Hf6Ni7Ga16 (Fm-3m)

The starting structure is Materials Project mp-1193078.

VASP relaxed the atoms and the lattice in PBE, with PBE PAW potentials (Ni_pv, Ga_d, Hf_pv), a 520 eV cutoff, Gaussian smearing of 0.1 eV and 4×4×4 k-points along the computed cell's own vectors. The spins are collinear and spin–orbit coupling is left out, so no moment has an orbital part. An atom's moment is the part within a sphere round it, so the atoms' moments needn't add up to the cell's.

Computing times, on virtual CPUs of a shared Intel Xeon server
Method | k-points | Work | Runs | Total CPU time
PBE (VASP) | 4×4×4 | 1 cell of 29 atoms, relaxed | 4 | 7 h
A total includes any relaxation, mostly from another method's geometry, and further runs for band edges, spin states, other properties or references, whose cells and meshes can differ.

The PBE formation energy is against the pure elements, each relaxed by the same method, and has no fitted corrections. In a test on known compounds, such values lay typically 0.05 eV per atom from measured enthalpies, and over 0.18 in one case of ten. It doesn't show whether the crystal is stable against other compounds.

Net spin moment of the 29-atom cell: PBE gives 0.00 μB
Formation energy: PBE gives −0.450 eV/atom
Volume: PBE gives 15.15 Å³ per atom

In PBE the state given has no atom with a moment of 0.1 μB or more, and no gap or one of under 0.1 eV. Its spins started with sizes of 1.5 μB on Ni. The crystal was first relaxed from a start with parallel spins, and two other patterns of signs were then tried at that geometry. Both ended with much the same moments as the first. An order that wasn't tried may lie lower. The relaxation kept the symmetry of the atoms and their starting spins. Any distortions of under 0.02 Å were then averaged out.

The crystal is cubic (Fm-3m). Its 29-atom cell in POSCAR format:
Hf6Ni7Ga16
1.0
0 6.0333 6.0333
6.0333 0 6.0333
6.0333 6.0333 0
Ni Ga Hf
7 16 6
Direct
0 0 0
0 0 0.5
0.5 0 0.5
0 0.5 0.5
0.5 0.5 0
0 0.5 0
0.5 0 0
0.8796 0.8796 0.3612
0.8796 0.3612 0.8796
0.3612 0.8796 0.8796
0.8796 0.8796 0.8796
0.1204 0.1204 0.6388
0.1204 0.6388 0.1204
0.6388 0.1204 0.1204
0.1204 0.1204 0.1204
0.6616 0.6616 0.0152
0.6616 0.0152 0.6616
0.0152 0.6616 0.6616
0.6616 0.6616 0.6616
0.3384 0.3384 0.9848
0.3384 0.9848 0.3384
0.9848 0.3384 0.3384
0.3384 0.3384 0.3384
0.6909 0.6909 0.3091
0.3091 0.6909 0.3091
0.6909 0.3091 0.3091
0.3091 0.3091 0.6909
0.6909 0.3091 0.6909
0.3091 0.6909 0.6909

Spin moments in μB, in the same order of atoms:
PBE: 0.00 0.00 0.00 0.00 0.00 0.00 0.00 0.00 0.00 0.00 0.00 0.00 0.00 0.00 0.00 0.00 0.00 0.00 0.00 0.00 0.00 0.00 0.00 0.00 0.00 0.00 0.00 0.00 0.00